Relaxed structures: CoSi2

In CoSi2, one Co atom in 8 was replaced by Mn, Ni or Au. All runs used one cell of 24 atoms, in which the atoms and the lattice relaxed.

CoSi2 (Fm-3m), relaxed in PBEsol (Quantum ESPRESSO):
{"group": "Fm-3m", "cell": {"a": 5.306}, "sites": [["Co", "4a", 0, 0, 0], ["Si", "8c", 0.25, 0.25, 0.25]]}

Mn substituting for Co in CoSi2 (Fm-3m), 1 in 8, spin-polarized, relaxed in PBEsol (Quantum ESPRESSO):
{"group": "Fm-3m", "cell": {"a": 10.65}, "sites": [["Co", "4b", 0, 0, 0.5], ["Co", "24d", 0, 0.25, 0.25], ["Mn", "4a", 0, 0, 0], ["Si", "32f", 0.1248, 0.1248, 0.3752], ["Si", "32f", 0.1262, 0.1262, 0.1262]]}

Ni substituting for Co in CoSi2 (Fm-3m), 1 in 8, relaxed in PBEsol (Quantum ESPRESSO):
{"group": "Fm-3m", "cell": {"a": 10.629}, "sites": [["Co", "4b", 0, 0, 0.5], ["Co", "24d", 0, 0.25, 0.25], ["Ni", "4a", 0, 0, 0], ["Si", "32f", 0.1247, 0.1247, 0.3753], ["Si", "32f", 0.1263, 0.1263, 0.1263]]}

Au substituting for Co in CoSi2 (Fm-3m), 1 in 8, relaxed in PBEsol (Quantum ESPRESSO):
{"group": "Fm-3m", "cell": {"a": 10.755}, "sites": [["Au", "4a", 0, 0, 0], ["Co", "4b", 0, 0, 0.5], ["Co", "24d", 0, 0.25, 0.25], ["Si", "32f", 0.1234, 0.1234, 0.3766], ["Si", "32f", 0.1343, 0.1343, 0.1343]]}
